Relaxed structures: TiO2

In TiO2, every Ti atom was replaced by Zr, Sn or W. Each began in the structure of TiO2, and the atoms and the lattice relaxed within its symmetry.

WO2 (P21/c), held on the lattice of TiO2, relaxed in PBE:
{"group": "P2_1/c", "cell": {"a": 4.855, "b": 4.905, "c": 5.105, "beta": 100.29}, "sites": [["O", "4e", 0.0003, 0.2276, 0.5007], ["O", "4e", 0.4997, 0.2274, 0.9993], ["W", "4e", 0.2501, 0.5005, 0.7502]]}
